Relaxed structures: Cr2OTeBr2

In Cr2OTeBr2, every Br atom was replaced by Cl or I. Each began in the structure of Cr2OTeBr2, and the atoms and the lattice relaxed within its symmetry.

Cr2OTeCl2 (Pmm2), held on the lattice of Cr2OTeBr2, spin-polarized, relaxed in rev-vdW-DF2 (VASP):
{"group": "Pmm2", "cell": {"a": 3.246, "b": 5.617, "c": 7.904}, "sites": [["Cl", "1a", 0, 0, 0.6671], ["Cl", "1d", 0.5, 0.5, 0.3721], ["Cr", "1b", 0, 0.5, 0.1665], ["Cr", "1c", 0.5, 0, 0.8952], ["O", "1a", 0, 0, 0.0163], ["Te", "1d", 0.5, 0.5, 0.8827]]}
